Relaxed structures: PdNiP

In PdNiP, every Ni atom was replaced by Cu or Pt. Each began in the structure of PdNiP, and the atoms and the lattice relaxed within its symmetry.

PdNiP (P-62m), relaxed in PBEsol (VASP):
{"group": "P-62m", "cell": {"a": 5.956, "c": 3.588}, "sites": [["Ni", "3f", 0, 0.7466, 0], ["P", "1b", 0, 0, 0.5], ["P", "2c", "1/3", "2/3", 0], ["Pd", "3g", 0, 0.4048, 0.5]]}

PdNiP (P-62m), relaxed in TPSS (VASP):
{"group": "P-62m", "cell": {"a": 5.976, "c": 3.62}, "sites": [["Ni", "3f", 0, 0.749, 0], ["P", "1b", 0, 0, 0.5], ["P", "2c", "1/3", "2/3", 0], ["Pd", "3g", 0, 0.4086, 0.5]]}

PdNiP (P-62m), relaxed in PBE (CP2K):
{"group": "P-62m", "cell": {"a": 6.04, "c": 3.665}, "sites": [["Ni", "3f", 0, 0.7454, 0], ["P", "1b", 0, 0, 0.5], ["P", "2c", "1/3", "2/3", 0], ["Pd", "3g", 0, 0.4035, 0.5]]}

PdPtP (P-62m), unstable to distortion according to a learned potential, relaxed in TPSS (VASP):
{"group": "P-62m", "cell": {"a": 6.366, "c": 3.774}, "sites": [["P", "1b", 0, 0, 0.5], ["P", "2c", "1/3", "2/3", 0], ["Pd", "3g", 0, 0.3885, 0.5], ["Pt", "3f", 0, 0.7292, 0]]}

PdPtP (P-62m), unstable to distortion according to a learned potential, relaxed in PBE (CP2K):
{"group": "P-62m", "cell": {"a": 6.38, "c": 3.868}, "sites": [["P", "1b", 0, 0, 0.5], ["P", "2c", "1/3", "2/3", 0], ["Pd", "3g", 0, 0.3852, 0.5], ["Pt", "3f", 0, 0.728, 0]]}

PdPtP (P-62m), held on the lattice of PdNiP, relaxed in PBEsol (VASP):
{"group": "P-62m", "cell": {"a": 5.956, "c": 3.588}, "sites": [["P", "1b", 0, 0, 0.5], ["P", "2c", "1/3", "2/3", 0], ["Pd", "3g", 0, 0.4072, 0.5], ["Pt", "3f", 0, 0.7383, 0]]}
